Computed properties of Mg2Hg3Zn2S7 (R3m)

This crystal was derived from Mg2Hg3Zn2Te7 (R3m; itself made from ZnTe by substitution) by replacing Te by S.

We optimised the atoms and lattice with plane-wave HSE06 in VASP, keeping the symmetry. For comparison we relaxed it with r2SCAN (VASP) and the machine-learned potential SevenNet-0.

Computing times, on virtual CPUs of a shared Intel Xeon server
Method | k-points | One run
HSE06 (VASP) | 3×3×3 | 8.4 min on 16 CPUs
r2SCAN (VASP) | 7×7×7 | 5.2 min on 16 CPUs
TASK (VASP) | 7×7×7 | 6.7 min on 6 CPUs
SevenNet-0 | n/a | under 1 s on 1 CPU
One run is the wall time to compute the 14-atom cell from scratch, at fixed geometry with those k-points, plus any analysis of its bands, orbitals and charges, which differs between methods. Semilocal runs correct the energies, forces and stresses of HSE06 (VASP) for a coarse k-mesh, and a single run's time leaves them out.

Spin-orbit coupling is left out of the properties listed below, though the crystal holds Hg. The formation energy's elemental references include the S8 molecule. The HSE06 k-mesh is coarse, which can put its gap about 0.1 eV off.

The crystal is trigonal (R3m). Its primitive cell in fractional coordinates:
a, b, c = 4.028, 4.028, 23.296 Å; α, β, γ = 90°, 94.96°, 120°
Mg 0.9949 0.4974 0.4923
Mg 0.7125 0.3562 0.0687
Zn 0.2891 0.6445 0.9336
Zn 0.5715 0.7857 0.3572
S 0.9357 0.9678 0.9035
S 0.5001 0.25 0.7501
S 0.0651 0.5325 0.5976
S 0.639 0.8195 0.4585
S 0.2181 0.1091 0.3272
S 0.7826 0.3913 0.174
S 0.3566 0.6783 0.0349
Hg 0.8625 0.9313 0.7938
Hg 0.4273 0.2136 0.6409
Hg 0.1451 0.0725 0.2176

Band gap (eV): HSE06 gives 1.50, r2SCAN gives 0.86
Formation energy (eV/atom): HSE06 gives −0.780, r2SCAN gives −0.806, SevenNet-0 gives −0.660
Volume per atom (Å³): HSE06 gives 23.27, r2SCAN gives 23.14, SevenNet-0 gives 23.89
Bulk modulus (GPa): SevenNet-0 gives 53

In HSE06 the gap is direct; the valence edge is mainly S p; the conduction edge is mainly Hg s and S s. PBEsol in the program VASP disagrees on the band gap, giving 0.47 eV.

At 0 K, SevenNet-0 finds no imaginary vibration in a supercell of 56 atoms.